Relaxed structures: HfPbGeSiO8

In HfPbGeSiO8, every Pb atom was replaced by Zr or W. Each began in the structure of HfPbGeSiO8, and the atoms and the lattice relaxed within its symmetry.

HfWGeSiO8 (P-1), held on the lattice of HfPbGeSiO8, relaxed in r2SCAN (VASP):
{"group": "P-1", "cell": {"a": 4.645, "b": 5.514, "c": 5.516, "alpha": 66.68, "beta": 89.26, "gamma": 89.2}, "sites": [["Ge", "1g", 0, 0.5, 0.5], ["Hf", "1e", 0.5, 0.5, 0], ["O", "2i", 0.1717, 0.3215, 0.8569], ["O", "2i", 0.2031, 0.8665, 0.3336], ["O", "2i", 0.2721, 0.8619, 0.8572], ["O", "2i", 0.2934, 0.3576, 0.3636], ["Si", "1a", 0, 0, 0], ["W", "1f", 0.5, 0, 0.5]]}

HfWGeSiO8 (P-1), held on the lattice of HfPbGeSiO8, relaxed in LDA (VASP):
{"group": "P-1", "cell": {"a": 4.623, "b": 5.477, "c": 5.48, "alpha": 66.72, "beta": 89.38, "gamma": 89.47}, "sites": [["Ge", "1g", 0, 0.5, 0.5], ["Hf", "1f", 0.5, 0, 0.5], ["O", "2i", 0.1716, 0.8618, 0.321], ["O", "2i", 0.2025, 0.3304, 0.8673], ["O", "2i", 0.2742, 0.8522, 0.8639], ["O", "2i", 0.2983, 0.3664, 0.354], ["Si", "1a", 0, 0, 0], ["W", "1e", 0.5, 0.5, 0]]}
